Relaxed structures: LuTaS4

A uniaxial stress strained LuTaS4 along [001]. Positive strain is tensile. The atoms and the rest of the lattice relaxed, so that the only stress is the imposed one.

LuTaS4 (C2/c), relaxed in HSE06 (our DFT code):
{"group": "C2/c", "cell": {"a": 7.779, "b": 13.388, "c": 6.061, "beta": 126.9}, "sites": [["Lu", "4e", 0, 0.1298, 0.75], ["S", "8f", 0.1337, 0.2921, 0.1244], ["S", "8f", 0.2434, 0.034, 0.2622], ["Ta", "4e", 0, 0.4144, 0.25]]}

LuTaS4 (C2/c), relaxed in HSE12+SOC (our DFT code):
{"group": "C2/c", "cell": {"a": 7.775, "b": 13.376, "c": 6.054, "beta": 126.89}, "sites": [["Lu", "4e", 0, 0.1298, 0.75], ["S", "8f", 0.1342, 0.2923, 0.1251], ["S", "8f", 0.2437, 0.034, 0.2623], ["Ta", "4e", 0, 0.4143, 0.25]]}

LuTaS4 (C2/c), relaxed in optB88-vdW (CP2K):
{"group": "C2/c", "cell": {"a": 7.76, "b": 13.346, "c": 6.075, "beta": 127.0}, "sites": [["Lu", "4e", 0, 0.13, 0.75], ["S", "8f", 0.1339, 0.2906, 0.1244], ["S", "8f", 0.2412, 0.0349, 0.2603], ["Ta", "4e", 0, 0.4144, 0.25]]}

LuTaS4 (C2/c), +0.5% uniaxial strain along [001], relaxed in HSE06 (our DFT code):
{"group": "C2/c", "cell": {"a": 7.782, "b": 13.368, "c": 6.091, "beta": 127.05}, "sites": [["Lu", "4e", 0, 0.1297, 0.75], ["S", "8f", 0.1334, 0.292, 0.1245], ["S", "8f", 0.2433, 0.034, 0.2624], ["Ta", "4e", 0, 0.4144, 0.25]]}

LuTaS4 (C2/c), +0.5% uniaxial strain along [001], relaxed in PBEsol (our DFT code):
{"group": "C2/c", "cell": {"a": 7.631, "b": 13.155, "c": 6.049, "beta": 126.75}, "sites": [["Lu", "4e", 0, 0.1309, 0.75], ["S", "8f", 0.1257, 0.2903, 0.1118], ["S", "8f", 0.2389, 0.0345, 0.259], ["Ta", "4e", 0, 0.4163, 0.25]]}

LuTaS4 (C2/c), +0.5% uniaxial strain along [001], relaxed in r2SCAN (our DFT code):
{"group": "C2/c", "cell": {"a": 7.787, "b": 13.346, "c": 6.1, "beta": 127.18}, "sites": [["Lu", "4e", 0, 0.1298, 0.75], ["S", "8f", 0.1347, 0.2914, 0.1257], ["S", "8f", 0.2423, 0.0346, 0.2619], ["Ta", "4e", 0, 0.4142, 0.25]]}

LuTaS4 (C2/c), +0.5% uniaxial strain along [001], relaxed in HSE12+SOC (our DFT code):
{"group": "C2/c", "cell": {"a": 7.778, "b": 13.355, "c": 6.084, "beta": 127.04}, "sites": [["Lu", "4e", 0, 0.1297, 0.75], ["S", "8f", 0.1339, 0.2922, 0.1252], ["S", "8f", 0.2436, 0.034, 0.2625], ["Ta", "4e", 0, 0.4143, 0.25]]}

LuTaS4 (C2/c), +0.5% uniaxial strain along [001], relaxed in optB88-vdW (CP2K):
{"group": "C2/c", "cell": {"a": 7.764, "b": 13.324, "c": 6.106, "beta": 127.16}, "sites": [["Lu", "4e", 0, 0.1299, 0.75], ["S", "8f", 0.1337, 0.2904, 0.1244], ["S", "8f", 0.2413, 0.0349, 0.2605], ["Ta", "4e", 0, 0.4143, 0.25]]}

LuTaS4 (C2/c), +1% uniaxial strain along [001], relaxed in HSE06 (our DFT code):
{"group": "C2/c", "cell": {"a": 7.785, "b": 13.348, "c": 6.122, "beta": 127.2}, "sites": [["Lu", "4e", 0, 0.1296, 0.75], ["S", "8f", 0.1331, 0.2919, 0.1246], ["S", "8f", 0.2433, 0.034, 0.2627], ["Ta", "4e", 0, 0.4144, 0.25]]}

LuTaS4 (C2/c), +1% uniaxial strain along [001], relaxed in PBEsol (our DFT code):
{"group": "C2/c", "cell": {"a": 7.636, "b": 13.133, "c": 6.079, "beta": 126.92}, "sites": [["Lu", "4e", 0, 0.1308, 0.75], ["S", "8f", 0.1254, 0.2901, 0.1121], ["S", "8f", 0.239, 0.0345, 0.2592], ["Ta", "4e", 0, 0.4163, 0.25]]}

LuTaS4 (C2/c), +1% uniaxial strain along [001], relaxed in r2SCAN (our DFT code):
{"group": "C2/c", "cell": {"a": 7.79, "b": 13.326, "c": 6.13, "beta": 127.33}, "sites": [["Lu", "4e", 0, 0.1297, 0.75], ["S", "8f", 0.1344, 0.2913, 0.1257], ["S", "8f", 0.2422, 0.0346, 0.2621], ["Ta", "4e", 0, 0.4142, 0.25]]}

LuTaS4 (C2/c), +1% uniaxial strain along [001], relaxed in HSE12+SOC (our DFT code):
{"group": "C2/c", "cell": {"a": 7.781, "b": 13.335, "c": 6.114, "beta": 127.19}, "sites": [["Lu", "4e", 0, 0.1296, 0.75], ["S", "8f", 0.1336, 0.2921, 0.1253], ["S", "8f", 0.2436, 0.034, 0.2628], ["Ta", "4e", 0, 0.4144, 0.25]]}

LuTaS4 (C2/c), +1% uniaxial strain along [001], relaxed in optB88-vdW (CP2K):
{"group": "C2/c", "cell": {"a": 7.765, "b": 13.302, "c": 6.136, "beta": 127.28}, "sites": [["Lu", "4e", 0, 0.13, 0.75], ["S", "8f", 0.1331, 0.2903, 0.1242], ["S", "8f", 0.2411, 0.0349, 0.2606], ["Ta", "4e", 0, 0.4146, 0.25]]}

LuTaS4 (C2/c), +1.5% uniaxial strain along [001], relaxed in HSE06 (our DFT code):
{"group": "C2/c", "cell": {"a": 7.789, "b": 13.329, "c": 6.152, "beta": 127.35}, "sites": [["Lu", "4e", 0, 0.1295, 0.75], ["S", "8f", 0.1329, 0.2918, 0.1247], ["S", "8f", 0.2432, 0.034, 0.2629], ["Ta", "4e", 0, 0.4144, 0.25]]}

LuTaS4 (C2/c), +1.5% uniaxial strain along [001], relaxed in PBEsol (our DFT code):
{"group": "C2/c", "cell": {"a": 7.641, "b": 13.112, "c": 6.109, "beta": 127.08}, "sites": [["Lu", "4e", 0, 0.1308, 0.75], ["S", "8f", 0.1252, 0.2899, 0.1123], ["S", "8f", 0.239, 0.0345, 0.2594], ["Ta", "4e", 0, 0.4163, 0.25]]}

LuTaS4 (C2/c), +1.5% uniaxial strain along [001], relaxed in r2SCAN (our DFT code):
{"group": "C2/c", "cell": {"a": 7.793, "b": 13.307, "c": 6.161, "beta": 127.48}, "sites": [["Lu", "4e", 0, 0.1296, 0.75], ["S", "8f", 0.1341, 0.2912, 0.1258], ["S", "8f", 0.2422, 0.0346, 0.2624], ["Ta", "4e", 0, 0.4142, 0.25]]}

LuTaS4 (C2/c), +1.5% uniaxial strain along [001], relaxed in HSE12+SOC (our DFT code):
{"group": "C2/c", "cell": {"a": 7.784, "b": 13.316, "c": 6.145, "beta": 127.33}, "sites": [["Lu", "4e", 0, 0.1295, 0.75], ["S", "8f", 0.1334, 0.292, 0.1254], ["S", "8f", 0.2435, 0.034, 0.263], ["Ta", "4e", 0, 0.4144, 0.25]]}

LuTaS4 (C2/c), +1.5% uniaxial strain along [001], relaxed in optB88-vdW (CP2K):
{"group": "C2/c", "cell": {"a": 7.767, "b": 13.283, "c": 6.166, "beta": 127.44}, "sites": [["Lu", "4e", 0, 0.1296, 0.75], ["S", "8f", 0.133, 0.2901, 0.1243], ["S", "8f", 0.2411, 0.035, 0.2609], ["Ta", "4e", 0, 0.4143, 0.25]]}

LuTaS4 (C2/c), +1.5% uniaxial strain along [001], other dimensions held, relaxed in HSE06 (our DFT code):
{"group": "C2/c", "cell": {"a": 7.821, "b": 13.388, "c": 6.152, "beta": 127.3}, "sites": [["Lu", "4e", 0, 0.1293, 0.75], ["S", "8f", 0.134, 0.2924, 0.126], ["S", "8f", 0.244, 0.0339, 0.2634], ["Ta", "4e", 0, 0.4143, 0.25]]}

LuTaS4 (C2/c), +1.5% uniaxial strain along [001], other dimensions held, relaxed in PBEsol (our DFT code):
{"group": "C2/c", "cell": {"a": 7.668, "b": 13.177, "c": 6.109, "beta": 126.99}, "sites": [["Lu", "4e", 0, 0.1308, 0.75], ["S", "8f", 0.1259, 0.2905, 0.1129], ["S", "8f", 0.2397, 0.0342, 0.2598], ["Ta", "4e", 0, 0.4162, 0.25]]}

LuTaS4 (C2/c), +1.5% uniaxial strain along [001], other dimensions held, relaxed in r2SCAN (our DFT code):
{"group": "C2/c", "cell": {"a": 7.826, "b": 13.368, "c": 6.161, "beta": 127.45}, "sites": [["Lu", "4e", 0, 0.1295, 0.75], ["S", "8f", 0.1351, 0.2918, 0.1268], ["S", "8f", 0.2429, 0.0345, 0.2629], ["Ta", "4e", 0, 0.4141, 0.25]]}

LuTaS4 (C2/c), +1.5% uniaxial strain along [001], other dimensions held, relaxed in HSE12+SOC (our DFT code):
{"group": "C2/c", "cell": {"a": 7.817, "b": 13.375, "c": 6.145, "beta": 127.29}, "sites": [["Lu", "4e", 0, 0.1292, 0.75], ["S", "8f", 0.1345, 0.2925, 0.1267], ["S", "8f", 0.2442, 0.0339, 0.2635], ["Ta", "4e", 0, 0.4142, 0.25]]}

LuTaS4 (C2/c), +1.5% uniaxial strain along [001], other dimensions held, relaxed in optB88-vdW (CP2K):
{"group": "C2/c", "cell": {"a": 7.801, "b": 13.349, "c": 6.167, "beta": 127.4}, "sites": [["Lu", "4e", 0, 0.1289, 0.75], ["S", "8f", 0.1343, 0.2908, 0.1256], ["S", "8f", 0.2419, 0.0349, 0.2614], ["Ta", "4e", 0, 0.414, 0.25]]}
